Relaxed structures: PdCu3

The amount of Au in strained PdCu3 was varied, by putting it in place of one Pd atom in cells of 32 and 16 atoms. In each cell the atoms and the lattice normal to the strained plane relaxed.

PdCu3 (P4/mmm), under -2% of biaxial strain in the (001) plane, relaxed in PBEsol (VASP):
{"group": "P4/mmm", "cell": {"a": 3.583, "c": 3.756}, "sites": [["Cu", "1c", 0.5, 0.5, 0], ["Cu", "2e", 0, 0.5, 0.5], ["Pd", "1a", 0, 0, 0]]}

PdCu3 (P4/mmm), under -2% of biaxial strain in the (001) plane, relaxed in rSCAN (VASP):
{"group": "P4/mmm", "cell": {"a": 3.583, "c": 3.797}, "sites": [["Cu", "1c", 0.5, 0.5, 0], ["Cu", "2e", 0, 0.5, 0.5], ["Pd", "1a", 0, 0, 0]]}

PdCu3 (P4/mmm), under -2% of biaxial strain in the (001) plane, relaxed in PBE (CP2K):
{"group": "P4/mmm", "cell": {"a": 3.583, "c": 3.928}, "sites": [["Cu", "1c", 0.5, 0.5, 0], ["Cu", "2e", 0, 0.5, 0.5], ["Pd", "1a", 0, 0, 0]]}

Au substituting for Pd in PdCu3 (P4/mmm), under -2% of biaxial strain in the (001) plane, 12.5% Au, relaxed in PBEsol (VASP):
{"group": "I4/mmm", "cell": {"a": 10.134, "c": 7.551}, "sites": [["Au", "2a", 0, 0, 0], ["Cu", "8i", 0, 0.252, 0], ["Cu", "8j", 0, 0.2504, 0.5], ["Cu", "16k", 0.1248, 0.3752, 0.25], ["Cu", "16m", 0.1259, 0.1259, 0.252], ["Pd", "2b", 0, 0, 0.5], ["Pd", "4c", 0, 0.5, 0], ["Pd", "8h", 0.2498, 0.2498, 0]]}

Au substituting for Pd in PdCu3 (P4/mmm), under -2% of biaxial strain in the (001) plane, 25% Au, relaxed in PBEsol (VASP):
{"group": "I4/mmm", "cell": {"a": 7.166, "c": 7.579}, "sites": [["Au", "2a", 0, 0, 0], ["Cu", "8h", 0.2482, 0.2482, 0.5], ["Cu", "16n", 0, 0.2514, 0.2516], ["Pd", "2b", 0, 0, 0.5], ["Pd", "4c", 0, 0.5, 0]]}

Au substituting for Pd in PdCu3 (P4/mmm), under -2% of biaxial strain in the (001) plane, 25% Au, relaxed in PBE (CP2K):
{"group": "I4/mmm", "cell": {"a": 7.166, "c": 7.911}, "sites": [["Au", "2a", 0, 0, 0], ["Cu", "8h", 0.2482, 0.2482, 0.5], ["Cu", "16n", 0, 0.2512, 0.2514], ["Pd", "2b", 0, 0, 0.5], ["Pd", "4c", 0, 0.5, 0]]}
